Relaxed structures: Pd3Ag2Sn

In Pd3Ag2Sn, one Pd atom in 12 (next to 6 Ag, 4 Pd and 2 Sn) was replaced by Zn, In or Pt. All runs used one cell of 24 atoms, in which the atoms and the lattice relaxed.

Pd3Ag2Sn (P2/m), relaxed in HSE06:
{"group": "P2/m", "cell": {"a": 4.707, "b": 6.045, "c": 7.195, "beta": 102.5}, "sites": [["Ag", "1d", 0.5, 0, 0], ["Ag", "1e", 0.5, 0.5, 0], ["Ag", "2m", 0.1877, 0, 0.326], ["Pd", "2i", 0, 0.2527, 0], ["Pd", "4o", 0.3043, 0.2629, 0.6515], ["Sn", "2n", 0.1817, 0.5, 0.3151]]}

Zn substituting for Pd (next to 6 Ag, 4 Pd and 2 Sn) in Pd3Ag2Sn (P2/m), 1 in 12, relaxed in r2SCAN:
24
Lattice="-4.7567 5.9111 -0.0657 -4.7567 -5.9111 -0.0657 3.7025 0 7.1026" pbc="T T T"
Zn -4.757 -4.658 -0.066
Pd -4.757 -1.549 -0.066
Ag -7.104 -0.012 -0.07
Pd -4.757 1.497 -0.066
Pd -4.757 4.452 -0.066
Ag -2.417 -3.002 -0.011
Sn -4.181 -2.889 2.246
Sn -4.179 2.955 2.177
Pd -6.571 -1.531 2.335
Ag -4.198 0.026 2.253
Ag 0.594 0.026 2.327
Pd -1.757 1.526 2.342
Pd -6.556 1.554 2.338
Pd -1.794 -1.478 2.358
Pd -4.017 -1.478 4.613
Pd 0.76 -1.531 4.636
Ag -6.405 0.026 4.644
Pd -4.054 1.526 4.629
Pd 0.745 1.554 4.633
Sn -1.63 -2.889 4.725
Ag -1.613 0.026 4.718
Sn -1.632 2.955 4.794
Ag -3.394 -3.002 6.982
Ag 1.293 -0.012 7.042

Zn substituting for Pd (next to 6 Ag, 4 Pd and 2 Sn) in Pd3Ag2Sn (P2/m), 1 in 12, relaxed in PBEsol:
24
Lattice="-4.7384 5.8247 -0.1126 -4.7384 -5.8247 -0.1126 3.7585 0 7.0822" pbc="T T T"
Zn -4.738 -4.58 -0.113
Pd -4.738 -1.515 -0.113
Ag -7.083 -0.012 -0.146
Pd -4.738 1.462 -0.113
Pd -4.738 4.381 -0.113
Ag -2.407 -2.956 -0.035
Sn -4.144 2.913 2.122
Sn -4.148 -2.848 2.191
Pd -6.533 -1.493 2.233
Ag -4.168 0.025 2.201
Pd -6.522 1.514 2.238
Pd -1.776 -1.449 2.309
Ag 0.597 0.024 2.317
Pd -1.742 1.496 2.298
Pd -3.942 -1.449 4.548
Ag -6.316 0.024 4.54
Pd 0.815 -1.493 4.624
Pd -3.976 1.496 4.559
Pd 0.804 1.514 4.619
Sn -1.571 -2.848 4.666
Ag -1.55 0.025 4.656
Sn -1.574 2.913 4.735
Ag -3.311 -2.956 6.892
Ag 1.365 -0.012 7.003

Zn substituting for Pd (next to 6 Ag, 4 Pd and 2 Sn) in Pd3Ag2Sn (P2/m), 1 in 12, relaxed in HSE06:
24
Lattice="-4.7374 5.9796 0.0051 -4.7374 -5.9796 0.0051 3.5824 0 7.0565" pbc="T T T"
Zn -4.737 -4.715 0.005
Ag -2.404 -3.039 0.024
Pd -4.737 -1.589 0.005
Ag -7.063 -0.017 0.045
Pd -4.737 1.536 0.005
Pd -4.737 4.5 0.005
Sn -4.178 2.987 2.234
Sn -4.174 -2.912 2.31
Ag -4.195 0.026 2.307
Ag 0.595 0.025 2.322
Pd -1.79 -1.506 2.399
Pd -1.753 1.557 2.388
Pd -6.552 -1.578 2.461
Pd -6.536 1.602 2.461
Pd 0.659 -1.578 4.605
Pd 0.643 1.602 4.605
Pd -4.102 -1.506 4.668
Ag -6.487 0.025 4.745
Pd -4.139 1.557 4.679
Sn -1.719 -2.912 4.757
Ag -1.697 0.026 4.759
Sn -1.714 2.987 4.832
Ag -3.488 -3.039 7.043
Ag 1.171 -0.017 7.021

In substituting for Pd (next to 6 Ag, 4 Pd and 2 Sn) in Pd3Ag2Sn (P2/m), 1 in 12, relaxed in r2SCAN:
24
Lattice="-4.7968 5.9326 -0.1167 -4.7968 -5.9326 -0.1167 3.8082 0 7.1904" pbc="T T T"
In -4.797 -4.647 -0.117
Pd -4.797 -1.639 -0.117
Ag -7.091 -0.049 -0.112
Pd -4.797 1.516 -0.117
Ag -7.185 2.936 -0.143
Pd -4.797 4.465 -0.117
Ag -4.243 0.035 2.211
Sn -4.193 2.957 2.151
Sn -4.16 -2.842 2.291
Pd -6.601 -1.587 2.262
Pd -1.781 -1.43 2.327
Pd -1.741 1.51 2.336
Pd -6.596 1.594 2.271
Ag 0.662 -0.006 2.434
Ag -6.448 -0.006 4.524
Pd -4.005 -1.43 4.63
Pd -4.044 1.51 4.621
Sn -1.625 -2.842 4.666
Pd 0.816 -1.587 4.695
Ag -1.543 0.035 4.746
Pd 0.81 1.594 4.686
Sn -1.592 2.957 4.806
Ag 1.306 -0.049 7.069
Ag 1.4 2.936 7.1

In substituting for Pd (next to 6 Ag, 4 Pd and 2 Sn) in Pd3Ag2Sn (P2/m), 1 in 12, relaxed in PBEsol:
24
Lattice="-4.7822 5.8329 -0.1654 -4.7822 -5.8329 -0.1654 3.8698 0 7.1777" pbc="T T T"
In -4.782 -4.559 -0.165
Pd -4.782 -1.588 -0.165
Ag -7.086 -0.045 -0.198
Pd -4.782 1.469 -0.165
Ag -7.168 2.885 -0.216
Pd -4.782 4.377 -0.165
Sn -4.161 2.911 2.094
Sn -4.133 -2.801 2.235
Pd -6.569 -1.533 2.16
Ag -4.211 0.033 2.163
Pd -6.566 1.54 2.167
Pd -1.767 -1.405 2.282
Pd -1.737 1.485 2.299
Ag 0.656 -0.002 2.418
Ag -6.351 -0.002 4.429
Pd -3.958 1.485 4.548
Sn -1.562 -2.801 4.612
Pd -3.928 -1.405 4.565
Pd 0.874 -1.533 4.687
Ag -1.483 0.033 4.684
Pd 0.872 1.54 4.68
Sn -1.534 2.911 4.753
Ag 1.391 -0.045 7.045
Ag 1.473 2.885 7.063

In substituting for Pd (next to 6 Ag, 4 Pd and 2 Sn) in Pd3Ag2Sn (P2/m), 1 in 12, relaxed in HSE06:
24
Lattice="-4.7825 5.9926 -0.0627 -4.7825 -5.9926 -0.0627 3.7169 0 7.1504" pbc="T T T"
In -4.782 -4.704 -0.063
Pd -4.782 -1.688 -0.063
Pd -4.782 1.561 -0.063
Ag -7.161 2.965 -0.065
Pd -4.782 4.517 -0.063
Ag -7.055 -0.052 -0.018
Ag -4.246 0.035 2.245
Sn -4.193 2.983 2.195
Sn -4.155 -2.86 2.333
Pd -6.588 -1.634 2.365
Pd -1.777 -1.453 2.36
Ag 0.667 -0.007 2.425
Pd -1.731 1.534 2.364
Pd -6.58 1.643 2.371
Ag -6.515 -0.007 4.6
Sn -1.693 -2.86 4.692
Pd 0.74 -1.634 4.66
Pd -4.071 -1.453 4.665
Pd -4.117 1.534 4.661
Pd 0.732 1.643 4.654
Ag -1.602 0.035 4.78
Sn -1.655 2.983 4.83
Ag 1.207 -0.052 7.043
Ag 1.313 2.965 7.09

Pt substituting for Pd (next to 6 Ag, 4 Pd and 2 Sn) in Pd3Ag2Sn (P2/m), 1 in 12, relaxed in r2SCAN:
24
Lattice="-4.7247 5.9934 0.0636 -4.7247 -5.9934 0.0636 3.4882 0 6.9716" pbc="T T T"
Ag -2.37 3.004 0.033
Pt -4.725 -4.499 0.064
Pd -4.725 -1.495 0.064
Ag -7.079 0.004 0.102
Pd -4.725 1.508 0.064
Pd -4.725 4.509 0.064
Sn -4.248 -3.003 2.268
Ag -4.241 0 2.347
Ag 0.491 -0.008 2.291
Sn -4.248 2.998 2.275
Pd -6.59 -1.562 2.524
Pd -1.875 -1.559 2.461
Pd -1.873 1.549 2.453
Pd -6.586 1.561 2.53
Pd -4.086 -1.559 4.638
Pd 0.629 -1.562 4.575
Pd -4.088 1.549 4.646
Pd 0.625 1.561 4.569
Sn -1.713 -3.003 4.831
Ag -6.452 -0.008 4.808
Ag -1.72 0 4.752
Sn -1.714 2.998 4.824
Ag 1.118 0.004 6.997
Ag -3.591 3.004 7.066

Pt substituting for Pd (next to 6 Ag, 4 Pd and 2 Sn) in Pd3Ag2Sn (P2/m), 1 in 12, relaxed in PBEsol:
24
Lattice="-4.7238 5.891 -0.0899 -4.7238 -5.891 -0.0899 3.7145 0 7.0057" pbc="T T T"
Pt -4.724 -4.432 -0.09
Pd -4.724 -1.465 -0.09
Ag -7.078 0.001 -0.127
Pd -4.724 1.473 -0.09
Pd -4.724 4.437 -0.09
Ag -2.368 2.951 -0.044
Sn -4.193 -2.946 2.119
Sn -4.195 2.945 2.121
Ag -4.206 0 2.2
Pd -6.554 -1.52 2.253
Pd -1.835 -1.513 2.34
Ag 0.526 -0.006 2.298
Pd -6.55 1.52 2.255
Pd -1.834 1.507 2.332
Pd -3.898 -1.513 4.486
Ag -6.259 -0.006 4.528
Pd -3.9 1.507 4.493
Pd 0.82 -1.52 4.573
Ag -1.527 0 4.626
Pd 0.817 1.52 4.571
Sn -1.54 -2.946 4.707
Sn -1.538 2.945 4.704
Ag -3.365 2.951 6.87
Ag 1.344 0.001 6.953

Pt substituting for Pd (next to 6 Ag, 4 Pd and 2 Sn) in Pd3Ag2Sn (P2/m), 1 in 12, relaxed in HSE06:
24
Lattice="-4.7141 6.0371 0.1212 -4.7141 -6.0371 0.1212 3.3949 0 6.9379" pbc="T T T"
Pt -4.714 -4.518 0.121
Pd -4.714 -1.521 0.121
Pd -4.714 1.533 0.121
Ag -2.364 3.025 0.062
Pd -4.714 4.531 0.121
Ag -7.066 0.005 0.187
Sn -4.267 -3.026 2.316
Ag 0.465 -0.006 2.281
Sn -4.266 3.02 2.322
Ag -4.256 -0.001 2.395
Pd -1.894 -1.59 2.504
Pd -1.892 1.579 2.494
Pd -6.599 -1.591 2.624
Pd -6.595 1.59 2.626
Pd 0.566 -1.591 4.556
Pd 0.562 1.59 4.554
Pd -4.139 -1.59 4.676
Pd -4.141 1.579 4.687
Ag -1.777 -0.001 4.785
Sn -1.766 -3.026 4.864
Ag -6.498 -0.006 4.9
Sn -1.767 3.02 4.858
Ag 1.032 0.005 6.994
Ag -3.669 3.025 7.118
